Crystal record: CaFeOs2C4 (Cmcm)

The starting structure is that of ScOs3B4 (Cmcm), with the Os on one of its sites replaced by Fe, Sc replaced by Ca, and B replaced by C.

Method
VASP relaxed the atoms and the lattice in PBE, with PBE PAW potentials (C, Ca_pv, Fe_pv, Os), a 520 eV cutoff, Gaussian smearing of 0.1 eV and 8×8×3 k-points along the computed cell's own vectors. The spins are collinear and spin–orbit coupling is left out, so no moment has an orbital part. An atom's moment is the part within a sphere round it, so the atoms' moments needn't add up to the cell's.

Computing times, on virtual CPUs of a shared Intel Xeon server
Method | k-points | Work | Runs | Total CPU time
PBE (VASP) | 8×8×3 | 1 cell of 16 atoms, relaxed | 5 | 65 min
A total includes any relaxation, mostly from another method's geometry, and further runs for band edges, spin states, other properties or references, whose cells and meshes can differ.

A machine-learned potential finds that the relaxed structure, once disturbed, distorts and gains about 210 meV per atom or more. The PBE formation energy is against the pure elements, each relaxed by the same method, and has no fitted corrections. In a test on known compounds, such values lay typically 0.05 eV per atom from measured enthalpies, and over 0.18 in one case of ten.

Structure
The crystal is orthorhombic (Cmcm). Its 16-atom cell in extended XYZ format, in Å:
16
Lattice="-3.2332 0 0 -1.6166 5.3351 0 0 0 -9.6508" pbc="T T T"
C -1.617 1.38 -2.413
C -3.233 3.955 -7.238
C -3.233 4.021 -2.413
C -1.617 1.314 -7.238
C -3.233 1.651 -5.73
C -1.617 3.684 -0.905
C -1.617 3.684 -3.921
C -3.233 1.651 -8.746
Ca -1.617 0 -4.825
Ca -1.617 0 0
Fe -3.233 0.262 -7.238
Fe -1.617 5.074 -2.413
Os -3.233 2.303 -3.721
Os -1.617 3.032 -5.93
Os -1.617 3.032 -8.546
Os -3.233 2.303 -1.104

Spin moments in μB, in the same order of atoms:
PBE: 0.00 0.00 0.00 0.00 0.00 0.00 0.00 0.00 0.00 0.00 0.00 0.00 0.00 0.00 0.00 0.00

Results
Property | Method and value
Net spin moment of the 16-atom cell | PBE gives 0.00 μB
Formation energy | PBE gives 0.778 eV/atom
Volume | PBE gives 10.40 Å³ per atom

In PBE the state given has no atom with a moment of 0.1 μB or more, and no gap or one of under 0.1 eV. Its spins started with sizes of 3 μB on Fe. The crystal was first relaxed from a start with parallel spins, and one other pattern of signs was then tried at that geometry. That ended with much the same moments as the first. An order that wasn't tried may lie lower. The relaxation kept the symmetry of the atoms and their starting spins. Any distortions of under 0.02 Å were then averaged out.

As the formation energy is positive, the crystal is unstable against its elements in this method.